Orthorhombic HfSn3Si2Ge2O16 from first principles

This crystal was modelled from SnGeO4 (Cmmm; itself made from SnO2 by substitution) by replacing 50% of the Ge by Si in an ordered pattern, then replacing 25% of the Sn by Hf in an ordered pattern.

How was it computed?
GPAW relaxed the cell in PBE, with GPAW's PBE PAW data sets, plane waves to 800 eV, Gaussian smearing of 0.02 eV. That geometry also served for the hybrid HSEsol (VASP).

Computing times, on virtual CPUs of a shared server
Method | k-points | One run
PBE (GPAW) | 4×3×3 | 4.3 min on 6 CPUs
mBJ (VASP) | 4×3×3 | not given
HSEsol (VASP) | 2×2×2 | not given
One run is the wall time to compute the 24-atom cell from scratch, at fixed geometry with those k-points, plus any analysis of its bands, orbitals and charges, which differs between methods.

What does the calculation predict?
Property | PBE | HSEsol
Band gap (eV) | 1.49 | 3.15
Formation energy (eV/atom) | −1.978 | n/a
Volume per atom (Å³) | 10.72 | n/a

In PBE the gap is direct in this ordered cell; the valence edge is mainly O p; the conduction edge is mainly O s, Sn s and Ge s.

What is known of its stability?
At 0 K, the machine-learned potential MACE-MPA-0 finds no imaginary vibration at the zone centre. Its PBE energy of mixing from Sn2SiGeO8 and Hf2SiGeO8 in the Immm structure is +6 meV/atom.

Where are the atoms?
The crystal is orthorhombic (Pmm2). Its primitive cell in extended XYZ format, in Å:
24
Lattice="0 0 6.0555 0 -6.4604 0 6.5795 0 0" pbc="T T T"
O 1.19 0 1.443
O 4.475 -3.23 4.447
O 1.183 0 4.622
O 4.474 -3.23 1.585
O 2.105 -3.23 4.447
O 5.39 0 1.443
O 2.105 -3.23 1.585
O 5.396 0 4.622
O 0 -4.595 3.031
O 3.29 -1.357 6.05
O 0 -4.635 0.007
O 3.29 -1.384 3.024
O 3.29 -5.104 6.05
O 0 -1.865 3.031
O 0 -1.825 0.007
O 3.29 -5.076 3.024
Si 0 0 0.021
Si 3.29 -3.23 3.035
Ge 0 0 3.023
Ge 3.29 -3.23 6.045
Hf 0 -3.23 4.562
Sn 3.29 0 1.515
Sn 3.29 0 4.533
Sn 0 -3.23 1.518